Relaxed structures: Nb2WSe6

In Nb2WSe6, a fraction x of the Se atoms was replaced by S. Every composition used one cell of 9 atoms with 6 of these sites, and the atoms and the lattice relaxed.

Nb2WSe4S2 (Cm), relaxed in rVV10:
{"group": "Cm", "cell": {"a": 16.125, "b": 3.439, "c": 7.484, "beta": 109.73}, "sites": [["Nb", "2a", 0.1465, 0.5, 0.2889], ["Nb", "2a", 0.3551, 0, 0.7159], ["S", "2a", 0.0099, 0.5, 0.7647], ["S", "2a", 0.3336, 0.5, 0.9265], ["Se", "2a", 0.1705, 0, 0.5729], ["Se", "2a", 0.1713, 0, 0.0559], ["Se", "2a", 0.3306, 0.5, 0.4289], ["Se", "2a", 0.4847, 0, 0.251], ["W", "2a", 0.4978, 0.5, 0.9952]]}

Nb2WSe2S4 (Cm), unstable to distortion according to a learned potential, relaxed in rVV10:
{"group": "Cm", "cell": {"a": 16.029, "b": 3.396, "c": 7.331, "beta": 110.49}, "sites": [["Nb", "2a", 0.1502, 0.5, 0.2991], ["Nb", "2a", 0.3472, 0, 0.6946], ["S", "2a", 0.1668, 0, 0.072], ["S", "2a", 0.1722, 0, 0.565], ["S", "2a", 0.3269, 0.5, 0.4333], ["S", "2a", 0.493, 0, 0.244], ["Se", "2a", 0.012, 0.5, 0.7392], ["Se", "2a", 0.3293, 0.5, 0.9478], ["W", "2a", 0.0025, 0, 0.0049]]}

Nb2WSeS5 (Cm), unstable to distortion according to a learned potential, relaxed in rVV10:
{"group": "Cm", "cell": {"a": 16.066, "b": 3.374, "c": 7.216, "beta": 110.29}, "sites": [["Nb", "2a", 0.1512, 0.5, 0.2977], ["Nb", "2a", 0.3486, 0, 0.6934], ["S", "2a", 0.0059, 0.5, 0.7503], ["S", "2a", 0.1651, 0, 0.0617], ["S", "2a", 0.1736, 0, 0.568], ["S", "2a", 0.3276, 0.5, 0.4271], ["S", "2a", 0.4952, 0, 0.2488], ["Se", "2a", 0.3305, 0.5, 0.9508], ["W", "2a", 0.0024, 0, 0.0021]]}

Nb2WS6 (C2/m), unstable to distortion according to a learned potential, relaxed in rVV10:
{"group": "C2/m", "cell": {"a": 15.692, "b": 3.379, "c": 7.146, "beta": 109.11}, "sites": [["Nb", "4i", 0.15, 0.5, 0.2995], ["S", "4i", 0.0098, 0.5, 0.7528], ["S", "4i", 0.1677, 0, 0.0663], ["S", "4i", 0.1713, 0, 0.5709], ["W", "2a", 0, 0, 0]]}
